Relaxed structures: HfNiGeSi

In HfNiGeSi, every Hf atom was replaced by Ti, V, Zr or Ta. Each began in the structure of HfNiGeSi, and the atoms and the lattice relaxed within its symmetry.

TaNiGeSi (Pmn21), held on the lattice of HfNiGeSi, relaxed in PBEsol (VASP):
{"group": "Pmn2_1", "cell": {"a": 3.879, "b": 5.712, "c": 5.289}, "sites": [["Ge", "2a", 0, 0.346, 0.1481], ["Ni", "2a", 0, 0.8505, 0.8183], ["Si", "2a", 0, 0.9203, 0.3805], ["Ta", "2a", 0, 0.3292, 0.6532]]}
